Relaxed structures: Ga3AlP3As

Films of Ga3AlP3As with (010) faces were cut to different thicknesses. Each has the bulk's composition, and bare surfaces. Indices refer to the conventional cell of the ordered crystal (Cm). The in-plane lattice was held at the bulk's, and all atoms relaxed.

The (010) surface of Ga3AlP3As (Cm), 3.9 Å film, relaxed in PBE (VASP):
16
Lattice="6.8121 0 0 -2.2703 12.8466 0 0 0 14.9673" pbc="T T F"
As 5.845 4.131 6.107
P 1.315 0.886 6.346
P 3.575 7.395 6.335
P 1.313 10.561 6.385
Ga 0.985 3.067 7.157
Ga 5.501 6.328 7.156
Ga 0.967 12.721 7.242
Al 3.209 9.509 7.28
Al 4.344 3.086 7.687
Ga 2.102 6.298 7.725
Ga -0.151 9.49 7.81
Ga 4.366 12.751 7.812
P 4.71 0.971 8.633
P 2.448 4.138 8.582
P 0.18 7.309 8.622
As 4.71 10.554 8.86

The (010) surface of Ga3AlP3As (Cm), 5.9 Å film, relaxed in PBE (VASP):
24
Lattice="6.8121 0 0 -2.2703 12.8466 0 0 0 16.9347" pbc="T T F"
As 5.656 3.996 6.206
P 1.176 0.806 6.318
P 3.365 7.216 6.319
P 1.121 10.439 6.303
Al 3.187 9.488 6.841
Ga 1.023 3.083 6.861
Ga 5.479 6.352 6.86
Ga 0.991 12.715 6.871
Ga 0.204 0.201 8.467
P 4.705 0.923 8.467
Al 4.713 3.333 8.467
P 2.444 4.124 8.467
Ga 2.429 6.544 8.467
P 0.146 7.337 8.467
Ga 0.253 9.745 8.467
As 4.698 10.548 8.467
Ga 1.023 3.083 10.074
Ga 5.479 6.352 10.074
Al 3.187 9.488 10.094
Ga 0.991 12.715 10.064
P 1.176 0.806 10.617
P 3.365 7.216 10.615
P 1.121 10.439 10.631
As 5.656 3.996 10.728

The (010) surface of Ga3AlP3As (Cm), 7.9 Å film, relaxed in PBE (VASP):
32
Lattice="6.8121 0 0 -2.2703 12.8466 0 0 0 18.902" pbc="T T F"
As 5.666 4.009 6.146
P 1.158 0.801 6.329
P 3.375 7.21 6.327
P 1.117 10.433 6.292
Al 3.141 9.457 6.943
Ga 0.963 3.057 6.96
Ga 5.456 6.317 6.958
Ga 0.934 12.675 6.971
Al 4.624 3.273 8.29
Ga 0.107 0.14 8.37
Ga 2.375 6.493 8.376
Ga 0.171 9.694 8.358
P 4.637 0.888 8.503
P 2.392 4.089 8.515
P 0.116 7.306 8.511
As 4.644 10.508 8.535
P 1.251 0.883 10.391
As 5.779 4.085 10.367
P 3.502 7.311 10.399
P 1.257 10.512 10.387
Ga 3.51 0.069 10.526
Ga 1.307 3.271 10.544
Ga -1.028 6.563 10.532
Al 3.489 9.696 10.613
Ga 2.069 6.252 11.931
Ga -0.172 9.48 11.942
Ga 4.321 12.74 11.944
Al 4.276 3.033 11.959
P 4.51 0.787 12.575
P 2.252 4.01 12.61
P 0.023 7.225 12.573
As 4.531 10.432 12.756

The (010) surface of Ga3AlP3As (Cm), 9.8 Å film, relaxed in PBE (VASP):
40
Lattice="6.8121 0 0 -2.2703 12.8466 0 0 0 20.8694" pbc="T T F"
As 5.633 3.984 6.174
P 1.136 0.784 6.346
P 3.336 7.179 6.338
P 1.075 10.409 6.31
Ga 0.945 3.042 6.94
Ga 5.424 6.302 6.944
Al 3.114 9.437 6.895
Ga 0.916 12.657 6.958
Al 4.617 3.265 8.343
Ga 0.11 0.139 8.418
Ga 2.358 6.483 8.418
Ga 0.156 9.688 8.406
As 4.636 10.509 8.442
P 4.639 0.878 8.476
P 2.385 4.086 8.476
P 0.1 7.299 8.483
Ga 3.498 0.053 10.435
P 1.229 0.861 10.435
Ga 1.282 3.254 10.435
As 5.734 4.044 10.435
Ga -1.074 6.534 10.435
P 3.443 7.271 10.435
Al 3.44 9.661 10.435
P 1.206 10.486 10.435
P 4.639 0.878 12.394
P 2.385 4.086 12.393
P 0.1 7.299 12.387
As 4.636 10.509 12.427
Ga 0.11 0.139 12.452
Al 4.617 3.265 12.526
Ga 2.358 6.483 12.452
Ga 0.156 9.688 12.463
Ga 0.945 3.042 13.929
Ga 5.424 6.302 13.925
Ga 0.916 12.657 13.911
Al 3.114 9.437 13.974
P 1.136 0.784 14.523
P 3.336 7.179 14.531
P 1.075 10.409 14.56
As 5.633 3.984 14.695
